Monoclinic TaTi2Mo3Al2 from first principles

This crystal was built from TaNb2Mo3Al2 (C2; itself made from Nb3Mo3Al2 by substitution) by replacing Nb by Ti.

The geometry is from r2SCAN (500 eV cutoff) under symmetry constraints. Values from the hybrid HSE06, PBEsol and the machine-learned potential SevenNet-l3i5 follow a separate relaxation.

Computing times, on virtual CPUs of a shared Intel Xeon server
Method | k-points | One run
r2SCAN | 8×8×8 | 2.5 min on 2 CPUs
PBEsol | 8×8×8 | 3.6 min on 1 CPU
r2SCAN+D3(BJ)-ATM | 8×8×8 | 3.5 min on 1 CPU
HSE06 | 7×7×7 | 3.9 min on 6 CPUs
SevenNet-l3i5 | n/a | under 1 s on 1 CPU
One run is the wall time to compute the 8-atom cell from scratch, at fixed geometry with those k-points, plus any analysis of its bands, orbitals and charges, which differs between methods.

HSE06 tends to make a metal's bands too wide and its moments too large, so a GGA is often nearer to measurement. The density of states is a broadened average over interpolated bands, and can be 20% or more from the value at the Fermi level itself.

The crystal is monoclinic (C2). Its primitive cell in extended XYZ format, in Å:
8
Lattice="3.5289 -3.5433 -0.0072 3.5289 3.5433 -0.0072 -0.0396 0 5.077" pbc="T T T"
Al 5.27 0.008 3.826
Al 1.748 0.008 1.237
Ti 4.44 -0.918 1.222
Ti 2.579 -0.918 3.84
Mo 3.529 1.76 -0.007
Mo 6.143 0.874 1.284
Mo 0.875 0.874 3.779
Ta 3.509 1.855 2.531

At 0 K, r2SCAN finds no imaginary vibration in a supercell of 64 atoms.

Property | r2SCAN | HSE06 | PBEsol | SevenNet-l3i5
Formation energy (eV/atom) | −0.265 | −0.249 | −0.239 | −0.319
Volume per atom (Å³) | 15.87 | 15.74 | 15.57 | 15.85
Bulk modulus (GPa) | n/a | n/a | 184 | 168
Density of states at E_F (states/eV per atom) | 1.05 | 0.65 | 1.15 | n/a
Shear modulus (GPa) | n/a | n/a | 69 | 64
Debye temperature from elasticity (K) | n/a | n/a | 388 | 374
Highest phonon at Γ (cm⁻¹) | n/a | n/a | 337 | 350

It has no band gap in r2SCAN, and the states at the Fermi level are mainly Mo d and Ti d. It has none in HSE06 either.